Relaxed structures: TaNbC2

One point defect at a time was put into TaNbC2: Nb vacancy; Ta vacancy; H interstitial. The perfect cell has 36 atoms. Its lattice was held, and the atoms relaxed.

TaNbC2 (P3m1), relaxed in PBE (GPAW):
{"group": "P3m1", "cell": {"a": 3.108, "c": 5.353}, "sites": [["C", "1a", 0, 0, 0.25], ["C", "1a", 0, 0, 0.75], ["Nb", "1c", "2/3", "1/3", 0.9998], ["Ta", "1b", "1/3", "2/3", 0.5002]]}

A neutral Nb vacancy in TaNbC2 (P3m1), 36-atom cell, relaxed in PBE (GPAW):
{"group": "R3m", "cell": {"a": 9.325, "c": 16.058}, "sites": [["C", "9b", 0.1069, 0.5535, 0.6392], ["C", "9b", 0.1072, 0.5536, 0.4706], ["C", "9b", 0.1092, 0.5546, 0.1408], ["C", "9b", 0.1097, 0.5549, 0.3054], ["C", "9b", 0.1111, 0.5555, 0.9729], ["C", "9b", 0.1111, 0.2222, 0.1378], ["Nb", "3a", 0, 0, 0.2198], ["Nb", "3a", 0, 0, 0.558], ["Nb", "18c", 0.0017, 0.3392, 0.5552], ["Ta", "9b", 0.2179, 0.1089, 0.0515], ["Ta", "9b", 0.2182, 0.1091, 0.39], ["Ta", "9b", 0.2199, 0.11, 0.726]]}

A neutral Ta vacancy in TaNbC2 (P3m1), 36-atom cell, relaxed in PBE (GPAW):
{"group": "R3m", "cell": {"a": 9.325, "c": 16.058}, "sites": [["C", "9b", 0.2198, 0.4397, 0.8607], ["C", "9b", 0.2199, 0.4397, 0.0298], ["C", "9b", 0.2212, 0.4423, 0.3589], ["C", "9b", 0.2216, 0.4432, 0.1948], ["C", "9b", 0.2221, 0.4441, 0.5275], ["C", "9b", 0.2221, 0.1111, 0.0286], ["Nb", "9b", 0.1091, 0.2182, 0.1155], ["Nb", "9b", 0.1092, 0.2184, 0.7763], ["Nb", "9b", 0.1105, 0.2209, 0.4407], ["Ta", "3a", 0, 0, 0.6086], ["Ta", "3a", 0, 0, 0.9465], ["Ta", "18c", 0.0068, 0.3355, 0.9448]]}

A neutral H interstitial in TaNbC2 (P3m1), 36-atom cell, relaxed in PBE (GPAW):
{"group": "R3m", "cell": {"a": 9.325, "c": 16.058}, "sites": [["C", "9b", 0.2215, 0.443, 0.0291], ["C", "9b", 0.2215, 0.1108, 0.6955], ["C", "9b", 0.2215, 0.4431, 0.6947], ["C", "9b", 0.2216, 0.4432, 0.8632], ["C", "9b", 0.2217, 0.4433, 0.5286], ["C", "9b", 0.222, 0.4441, 0.1956], ["H", "3a", 0, 0, 0.1129], ["Nb", "9b", 0.1104, 0.5552, 0.1121], ["Nb", "9b", 0.1108, 0.5554, 0.4458], ["Nb", "9b", 0.111, 0.5555, 0.7787], ["Ta", "3a", 0, 0, 0.2832], ["Ta", "3a", 0, 0, 0.612], ["Ta", "3a", 0, 0, 0.9416], ["Ta", "18c", 0.0001, 0.3328, 0.6123]]}
